Computed properties of InAl2N2Sb (Cm)

InAl2N2Sb was built from InAl2P2Sb (Cm; itself made from AlP by substitution) by replacing P by N.

We optimised the atoms and lattice with plane-wave r2SCAN in our DFT code, keeping the symmetry. For comparison we relaxed it with the hybrid HSE06 (our DFT code), PBEsol (our DFT code) and the machine-learned potential PET-OMAD-S.

Computing times, on virtual CPUs of a shared AMD EPYC server
Method | k-points | One run
r2SCAN (our DFT code) | 10×10×7 | 2.3 min on 1 CPU
PBEsol (our DFT code) | 10×10×7 | 77 s on 1 CPU
mBEEF (VASP) | 10×10×7 | not given
r2SCAN+SOC (our DFT code) | 10×10×7 | 1.9 min on 2 CPUs
HSE06 (our DFT code) | 10×10×7 | 59 s on 8 CPUs
PET-OMAD-S | n/a | under 1 s on 1 CPU
One run is the wall time to compute the 6-atom cell from scratch, at fixed geometry with those k-points, plus any analysis of its bands, orbitals and charges, which differs between methods.

The cell's proportions changed by 42% as it relaxed. A machine-learned potential finds that this structure, once disturbed, distorts and gains at least 10 meV per atom. HSE06 tends to make a metal's bands too wide and its moments too large, so a GGA is often nearer to measurement. The density of states is a broadened average over interpolated bands, and can be 20% or more from the value at the Fermi level itself.

Property | r2SCAN | HSE06 | PBEsol | PET-OMAD-S
Formation energy (eV/atom) | −0.522 | −0.421 | −0.421 | −0.432
Volume per atom (Å³) | 18.24 | 18.17 | 17.97 | 17.95
Density of states at E_F (states/eV per atom) | 0.18 | 0.16 | 0.19 | n/a
Highest phonon at Γ (cm⁻¹) | n/a | 824 | 806 | 815

It has no band gap in r2SCAN, and the states at the Fermi level are mainly In s, In p and Sb p. It has none in HSE06 either.

At 0 K, r2SCAN finds it unstable against strain, though HSE06 finds no imaginary vibration at the zone centre.

data_InAl2N2Sb
_symmetry_space_group_name_H-M 'Cm'
_symmetry_Int_Tables_number 8
_cell_length_a 11.046
_cell_length_b 3.278
_cell_length_c 6.358
_cell_angle_alpha 90
_cell_angle_beta 108.03
_cell_angle_gamma 90
loop_
_atom_site_label
_atom_site_fract_x
_atom_site_fract_y
_atom_site_fract_z
Al1 0.0074 0 0.1197
Al2 0.3061 0 0.2518
N1 0.8641 0 0.1996
N2 0.1612 0 0.3349
In1 0.6895 0 0.5856
Sb1 0.4718 0 0.7585